Relaxed structures: BaAgBi

One point defect at a time was put into BaAgBi: Ag vacancy; Ba vacancy; H interstitial. The perfect cell has 24 atoms. Its lattice was held, and the atoms relaxed.

A neutral Ag vacancy in BaAgBi (P63/mmc), 24-atom cell, relaxed in r2SCAN:
{"group": "P-6m2", "cell": {"a": 9.967, "c": 9.347}, "sites": [["Ag", "1f", "2/3", "1/3", 0.5], ["Ag", "3j", 0.0062, 0.5031, 0], ["Ag", "3k", 0.1669, 0.3338, 0.5], ["Ba", "2h", "1/3", "2/3", 0.2445], ["Ba", "6n", 0.33, 0.165, 0.2457], ["Bi", "1b", 0, 0, 0.5], ["Bi", "1e", "2/3", "1/3", 0], ["Bi", "3j", 0.1635, 0.327, 0], ["Bi", "3k", 0.5004, 0.0008, 0.5]]}

A neutral Ag vacancy in BaAgBi (P63/mmc), 24-atom cell, relaxed in PBEsol:
{"group": "P-6m2", "cell": {"a": 9.844, "c": 9.132}, "sites": [["Ag", "1b", 0, 0, 0.5], ["Ag", "3j", 0.3393, 0.1697, 0], ["Ag", "3k", 0.5001, 0.0002, 0.5], ["Ba", "2i", "2/3", "1/3", 0.2446], ["Ba", "6n", 0.1681, 0.3362, 0.2462], ["Bi", "1a", 0, 0, 0], ["Bi", "1d", "1/3", "2/3", 0.5], ["Bi", "3j", 0.0076, 0.5038, 0], ["Bi", "3k", 0.3327, 0.1663, 0.5]]}

A neutral Ag vacancy in BaAgBi (P63/mmc), 24-atom cell, relaxed in r2SCAN+D3(BJ):
{"group": "P-6m2", "cell": {"a": 9.918, "c": 9.204}, "sites": [["Ag", "1b", 0, 0, 0.5], ["Ag", "3j", 0.3393, 0.1697, 0], ["Ag", "3k", 0.5003, 0.0005, 0.5], ["Ba", "2i", "2/3", "1/3", 0.2449], ["Ba", "6n", 0.1684, 0.3369, 0.2458], ["Bi", "1a", 0, 0, 0], ["Bi", "1d", "1/3", "2/3", 0.5], ["Bi", "3j", 0.007, 0.5035, 0], ["Bi", "3k", 0.3325, 0.1662, 0.5]]}

A neutral Ba vacancy in BaAgBi (P63/mmc), 24-atom cell, relaxed in r2SCAN:
{"group": "P-3m1", "cell": {"a": 9.967, "c": 9.347}, "sites": [["Ag", "2d", "1/3", "2/3", 0.7439], ["Ag", "6i", 0.1652, 0.3303, 0.2432], ["Ba", "1b", 0, 0, 0.5], ["Ba", "3e", 0, 0.5, 0], ["Ba", "3f", 0, 0.5, 0.5], ["Bi", "2d", "1/3", "2/3", 0.2495], ["Bi", "6i", 0.1671, 0.3342, 0.751]]}

A neutral Ba vacancy in BaAgBi (P63/mmc), 24-atom cell, relaxed in PBEsol:
{"group": "P-3m1", "cell": {"a": 9.844, "c": 9.132}, "sites": [["Ag", "2d", "1/3", "2/3", 0.7448], ["Ag", "6i", 0.1656, 0.3311, 0.243], ["Ba", "1b", 0, 0, 0.5], ["Ba", "3e", 0, 0.5, 0], ["Ba", "3f", 0, 0.5, 0.5], ["Bi", "2d", "1/3", "2/3", 0.251], ["Bi", "6i", 0.1666, 0.3332, 0.7535]]}

A neutral Ba vacancy in BaAgBi (P63/mmc), 24-atom cell, relaxed in r2SCAN+D3(BJ):
{"group": "P-3m1", "cell": {"a": 9.918, "c": 9.204}, "sites": [["Ag", "2d", "1/3", "2/3", 0.745], ["Ag", "6i", 0.1651, 0.3302, 0.2412], ["Ba", "1b", 0, 0, 0.5], ["Ba", "3e", 0, 0.5, 0], ["Ba", "3f", 0, 0.5, 0.5], ["Bi", "2d", "1/3", "2/3", 0.2505], ["Bi", "6i", 0.1668, 0.3335, 0.7527]]}

A neutral H interstitial in BaAgBi (P63/mmc), 24-atom cell, spin-polarized, relaxed in r2SCAN:
{"group": "P3m1", "cell": {"a": 9.967, "c": 9.347}, "sites": [["Ag", "1a", 0, 0, 0.2669], ["Ag", "1c", "2/3", "1/3", 0.7391], ["Ag", "3d", 0.1667, 0.3333, 0.7567], ["Ag", "3d", 0.5002, 0.0005, 0.2559], ["Ba", "1b", "1/3", "2/3", 0.4977], ["Ba", "1b", "1/3", "2/3", 0.9955], ["Ba", "3d", 0.3149, 0.1574, 0.5005], ["Ba", "3d", 0.3401, 0.1701, 0.0038], ["Bi", "1a", 0, 0, 0.7828], ["Bi", "1c", "2/3", "1/3", 0.2607], ["Bi", "3d", 0.1687, 0.3375, 0.2369], ["Bi", "3d", 0.5003, 0.0005, 0.7439], ["H", "1a", 0, 0, 0.4646]]}

A neutral H interstitial in BaAgBi (P63/mmc), 24-atom cell, spin-polarized, relaxed in PBEsol:
{"group": "P3m1", "cell": {"a": 9.844, "c": 9.132}, "sites": [["Ag", "1a", 0, 0, 0.7382], ["Ag", "1b", "1/3", "2/3", 0.2661], ["Ag", "3d", 0.3335, 0.1668, 0.2611], ["Ag", "3d", 0.5, 0.0001, 0.7608], ["Ba", "1c", "2/3", "1/3", 0.4974], ["Ba", "1c", "2/3", "1/3", 0.9945], ["Ba", "3d", 0.1615, 0.3231, 0.0032], ["Ba", "3d", 0.176, 0.3519, 0.501], ["Bi", "1a", 0, 0, 0.2634], ["Bi", "1b", "1/3", "2/3", 0.7856], ["Bi", "3d", 0.3331, 0.1665, 0.7386], ["Bi", "3d", 0.5017, 0.0034, 0.2311], ["H", "1b", "1/3", "2/3", 0.4676]]}

A neutral H interstitial in BaAgBi (P63/mmc), 24-atom cell, spin-polarized, relaxed in r2SCAN+D3(BJ):
{"group": "P3m1", "cell": {"a": 9.918, "c": 9.204}, "sites": [["Ag", "1a", 0, 0, 0.7369], ["Ag", "1b", "1/3", "2/3", 0.264], ["Ag", "3d", 0.0002, 0.5001, 0.7575], ["Ag", "3d", 0.333, 0.1665, 0.2577], ["Ba", "1c", "2/3", "1/3", 0.4977], ["Ba", "1c", "2/3", "1/3", 0.9949], ["Ba", "3d", 0.1623, 0.3246, 0.0035], ["Ba", "3d", 0.1762, 0.3524, 0.5008], ["Bi", "1a", 0, 0, 0.2629], ["Bi", "1b", "1/3", "2/3", 0.7854], ["Bi", "3d", 0.3328, 0.1664, 0.7426], ["Bi", "3d", 0.502, 0.004, 0.2354], ["H", "1b", "1/3", "2/3", 0.4657]]}
